Sc4PdPt2Ga (R-3m)

Sc4PdPt2Ga was derived from Sc4PdAu2Ga (R-3m) by replacing Au by Pt.

Method
Our DFT code relaxed the cell in r2SCAN, with our DFT code's soft PAW datasets, plane waves to 500 eV, Gaussian smearing of 0.1 eV. That geometry also served for LDA (GPAW). A copy was also relaxed with PBEsol (our DFT code) and the machine-learned potential MACE-MPA-0.

Computing times, on virtual CPUs of a shared AMD EPYC server
Method | k-points | One run
r2SCAN (our DFT code) | 10×10×10 | 2.1 min on 1 CPU
PBEsol (our DFT code) | 10×10×10 | 71 s on 1 CPU
LDA (GPAW) | 10×10×10 | not given
LAK (VASP) | 10×10×10 | not given
r2SCAN-L (VASP) | 10×10×10 | not given
HSE06 (our DFT code) | 8×8×8 | 45 s on 12 CPUs
HSE12s (our DFT code) | 8×8×8 | 58 s on 12 CPUs
MACE-MPA-0 | n/a | under 1 s on 1 CPU
PBEsol+DMFT (w2dynamics) | 8×8×8 | not given
One run is the wall time to compute the 8-atom cell from scratch, at fixed geometry with those k-points, plus any analysis of its bands, orbitals and charges, which differs between methods. DMFT's k-points and times are for primitive cells, which can have fewer atoms, and one run covers its bands and all the iterations of its loop.

The density of states is a broadened average over interpolated bands, and can be 20% or more from the value at the Fermi level itself.

Structure
The crystal is trigonal (R-3m). Its primitive cell in extended XYZ format, in Å:
8
Lattice="-4.6684 0 0 2.3342 -4.043 0 2.3342 1.3477 7.6282" pbc="T T T"
Sc 0 0 2.81
Sc 0 -2.695 4.818
Sc -2.334 -1.348 0.914
Sc 2.334 -1.348 6.714
Ga 2.334 -1.348 3.814
Pd 0 0 0
Pt 0 0 5.651
Pt 0 -2.695 1.977

Stability
At 0 K, PBEsol finds no imaginary vibration at the zone centre.

Properties
Property | r2SCAN | PBEsol | MACE-MPA-0 | LDA
Formation energy (eV/atom) | −1.078 | −1.001 | −1.006 | n/a
Volume per atom (Å³) | 18.00 | 17.58 | 18.19 | n/a
Bulk modulus (GPa) | 126 | 127 | 108 | n/a
Density of states at E_F (states/eV per atom) | 0.52 | 0.61 | n/a | 0.63
Shear modulus (GPa) | 43 | 39 | 40 | n/a
Debye temperature from elasticity (K) | 285 | 273 | 274 | n/a
Highest phonon at Γ (cm⁻¹) | n/a | 243 | 215 | n/a

It has no band gap in r2SCAN. It has none in HSE06 or HSE12s either. Dynamical mean-field theory (PBEsol+DMFT in w2dynamics; U = 5.1 eV and J = 0.7 eV on Pd d) describes the paramagnet at 600 K. Such results depend on U and J. The paramagnet is a Fermi liquid. It has a mass enhancement of 1.0 and no large unscreened d moment.